Crystal record: HfTi3H8 (I4/mmm)

HfTi3H8 was built from TiH2 (I4/mmm) by replacing 25% of the Ti by Hf in an ordered pattern.

Quantum ESPRESSO relaxed the cell in PBEsol, with GBRV 1.5 ultrasoft PBEsol pseudopotentials, cutoffs of 45 Ry for the orbitals and 360 Ry for the density, and Gaussian smearing of 0.1 eV. A copy was also relaxed with the machine-learned potential PET-OMAD-S.

Computing times, on virtual CPUs of a shared server
Method | k-points | One run
PBEsol (Quantum ESPRESSO) | 7×7×7 | 3.4 min on 1 CPU
TPSS (VASP) | 7×7×7 | not given
PET-OMAD-S | n/a | under 1 s on 1 CPU
One run is the wall time to compute the 12-atom cell from scratch, at fixed geometry with those k-points, plus any analysis of its bands, orbitals and charges, which differs between methods.

PBEsol: This metal's shear constants change too much with the k-mesh or smearing to give. The thermal expansion is from quasi-harmonic theory to first order, for the perfect crystal. Against 85 measured crystals, PBEsol's mean coefficient was typically 8% off in insulators and 12% in metals, mostly too low, and one time in ten a quarter off or more. The phonons were computed in supercells, with k-meshes of their own and a smearing of 0.3 eV. The learned potential's expansion is only a rough guide: typically 10% off PBEsol's, and at times a third or more. A metal's electrons add a small part, which the learned potential leaves out. The heat capacity is that of harmonic phonons and any free electrons at the static lattice, with the work of expansion. Against 97 measured crystals, PBEsol's heat capacity was typically 1.5% off, and one time in ten 5% or more.

Property | PBEsol | PET-OMAD-S
Formation energy (eV/atom) | −0.604 | −0.589
Volume per atom (Å³) | 7.36 | 7.39
Mean linear thermal expansion coefficient at 300 K (10⁻⁶/K) | 5.66 | 5.99
Heat capacity at constant pressure at 300 K (J/(K·mol of atoms)) | 9.5 | 9.4

It has no band gap in PBEsol, and the states at the Fermi level are mainly Ti d. Local-orbital LDA in the program SIESTA disagrees on the formation energy, giving −0.781 eV/atom.

At 0 K, PBEsol finds no imaginary vibration at the zone centre. Its PBEsol energy of mixing from TiH2 and HfH2 in the I4/mmm structure is +5 meV/atom.

The crystal is tetragonal (I4/mmm). Its primitive cell in fractional coordinates:
a, b, c = 4.587, 4.587, 5.306 Å; α, β, γ = 115.61°, 115.61°, 90°
H 0.1291 0.6124 0.7415
H 0.3876 0.3876 0.2585
H 0.6124 0.1291 0.7415
H 0.8709 0.8709 0.2585
H 0.6124 0.6124 0.7415
H 0.8709 0.3876 0.2585
H 0.1291 0.1291 0.7415
H 0.3876 0.8709 0.2585
Hf 0 0 0
Ti 0.25 0.75 0.5
Ti 0.5 0.5 0
Ti 0.75 0.25 0.5